Relaxed structures: PdNi2

A uniaxial stress strained PdNi2 along [001]. Positive strain is tensile. Indices refer to the conventional cell of the ordered crystal (Immm). On the cubic axes of the simpler crystal in which Ni and Pd aren't told apart, [001] is of the type <110>. The atoms and the rest of the lattice relaxed, so that the only stress is the imposed one.

PdNi2 (Immm), -0.75% uniaxial strain along [001], spin-polarized, relaxed in PBE (Quantum ESPRESSO) (doubtful):
{"group": "Immm", "cell": {"a": 2.652, "b": 3.589, "c": 7.87}, "sites": [["Ni", "4i", 0, 0, 0.327], ["Pd", "2a", 0, 0, 0]]}

PdNi2 (Immm), +0.75% uniaxial strain along [001], spin-polarized, relaxed in PBE (Quantum ESPRESSO) (doubtful):
{"group": "Immm", "cell": {"a": 2.652, "b": 3.548, "c": 7.989}, "sites": [["Ni", "4i", 0, 0, 0.3255], ["Pd", "2a", 0, 0, 0]]}

PdNi2 (Immm), +1.5% uniaxial strain along [001], spin-polarized, relaxed in PBE (Quantum ESPRESSO) (doubtful):
{"group": "Immm", "cell": {"a": 2.652, "b": 3.528, "c": 8.049}, "sites": [["Ni", "4i", 0, 0, 0.3248], ["Pd", "2a", 0, 0, 0]]}

PdNi2 (Immm), +1.5% uniaxial strain along [001], other dimensions held, spin-polarized, relaxed in PBE (Quantum ESPRESSO) (doubtful):
{"group": "Immm", "cell": {"a": 2.652, "b": 3.569, "c": 8.049}, "sites": [["Ni", "4i", 0, 0, 0.3252], ["Pd", "2a", 0, 0, 0]]}
